Relaxed structures: HfZr2N3

Biaxial strain was applied to HfZr2N3 in the (0001) plane. Positive strain is tensile. The atoms and the rest of the lattice relaxed, so that the only stress is the imposed one.

HfZr2N3 (P-6m2), -0.5% biaxial strain in the (0001) plane, relaxed in PBEsol (GPAW):
{"group": "P-6m2", "cell": {"a": 3.132, "c": 16.307}, "sites": [["Hf", "2g", 0, 0, 0.3335], ["N", "2i", "2/3", "1/3", 0.0837], ["N", "2i", "2/3", "1/3", 0.2512], ["N", "2i", "2/3", "1/3", 0.4161], ["Zr", "1a", 0, 0, 0], ["Zr", "1d", "1/3", "2/3", 0.5], ["Zr", "2h", "1/3", "2/3", 0.167]]}

HfZr2N3 (P-6m2), +0.5% biaxial strain in the (0001) plane, relaxed in PBEsol (GPAW):
{"group": "P-6m2", "cell": {"a": 3.163, "c": 16.231}, "sites": [["Hf", "2g", 0, 0, 0.3335], ["N", "2i", "2/3", "1/3", 0.0837], ["N", "2i", "2/3", "1/3", 0.2512], ["N", "2i", "2/3", "1/3", 0.4161], ["Zr", "1a", 0, 0, 0], ["Zr", "1d", "1/3", "2/3", 0.5], ["Zr", "2h", "1/3", "2/3", 0.167]]}

HfZr2N3 (P-6m2), +1% biaxial strain in the (0001) plane, relaxed in PBEsol (GPAW):
{"group": "P-6m2", "cell": {"a": 3.179, "c": 16.197}, "sites": [["Hf", "2g", 0, 0, 0.3335], ["N", "2i", "2/3", "1/3", 0.0837], ["N", "2i", "2/3", "1/3", 0.2512], ["N", "2i", "2/3", "1/3", 0.4161], ["Zr", "1a", 0, 0, 0], ["Zr", "1d", "1/3", "2/3", 0.5], ["Zr", "2h", "1/3", "2/3", 0.167]]}

HfZr2N3 (P-6m2), +1% biaxial strain in the (0001) plane, other dimensions held, relaxed in PBEsol (GPAW):
{"group": "P-6m2", "cell": {"a": 3.179, "c": 16.268}, "sites": [["Hf", "2g", 0, 0, 0.3335], ["N", "2i", "2/3", "1/3", 0.0837], ["N", "2i", "2/3", "1/3", 0.2512], ["N", "2i", "2/3", "1/3", 0.4161], ["Zr", "1a", 0, 0, 0], ["Zr", "1d", "1/3", "2/3", 0.5], ["Zr", "2h", "1/3", "2/3", 0.167]]}
